Computed properties of Li4Ga4SSe7 (P3m1)

Li4Ga4SSe7 was built from In4Ga4SSe7 (P3m1; itself made from InSe by substitution) by replacing In by Li.

Method
r2SCAN+D3(BJ): meta-GGA DFT (VASP), gave the structure
PBE+D3(BJ): plane-wave DFT (GPAW), relaxed for itself
vdW-DF-cx: plane-wave DFT (VASP), at the r2SCAN+D3(BJ) geometry

Computing times, on virtual CPUs of a shared server
Method | k-points | One run
r2SCAN+D3(BJ) (VASP) | 9×9×1 | not given
r2SCAN+D3(BJ) (GPAW) | 9×9×1 | 5.5 min on 8 CPUs
PBE+D3(BJ) (GPAW) | 9×9×1 | 96 s on 4 CPUs
vdW-DF-cx (VASP) | 9×9×1 | not given
r2SCAN (VASP) | 9×9×1 | not given
One run is the wall time to compute the 16-atom cell from scratch, at fixed geometry with those k-points, plus any analysis of its bands, orbitals and charges, which differs between methods.

An atom moved by 1.5 Å as the cell relaxed, so its bonds may not be those that it was built with. A machine-learned potential finds that this structure, once disturbed, distorts and gains at least 238 meV per atom. The density of states is a broadened average over interpolated bands, and can be 20% or more from the value at the Fermi level itself. The formation energy's elemental references include the S8 molecule.

Structure
Trigonal, P3m1 (No. 156), with a = 3.734 Å, c = 26.545 Å
S 1b (1/3, 2/3, 0.4396)
Ga 1c (2/3, 1/3, 0.3955), 1b (1/3, 2/3, 0.1091), 1c (2/3, 1/3, 0.8914), 1b (1/3, 2/3, 0.6058)
Se 1b (1/3, 2/3, 0.3206), 1c (2/3, 1/3, 0.0598), 1c (2/3, 1/3, 0.1827), 1b (1/3, 2/3, 0.8177), 1c (2/3, 1/3, 0.5567), 1c (2/3, 1/3, 0.6797), 1b (1/3, 2/3, 0.9407)
Li 1b (1/3, 2/3, 0.2213), 1c (2/3, 1/3, 0.2821), 1b (1/3, 2/3, 0.7182), 1c (2/3, 1/3, 0.7791)

Properties
Method | Formation energy (eV/atom) | Volume per atom (Å³) | Density of states within 0.4 eV of E_F (states/eV per atom)
r2SCAN+D3(BJ) | −0.627 | 20.04 | 0.11
PBE+D3(BJ) | −0.551 | 19.79 | 0.20
vdW-DF-cx | n/a | n/a | 0.19

It has no band gap in r2SCAN+D3(BJ), and the states at the Fermi level are mainly Se p and Ga s.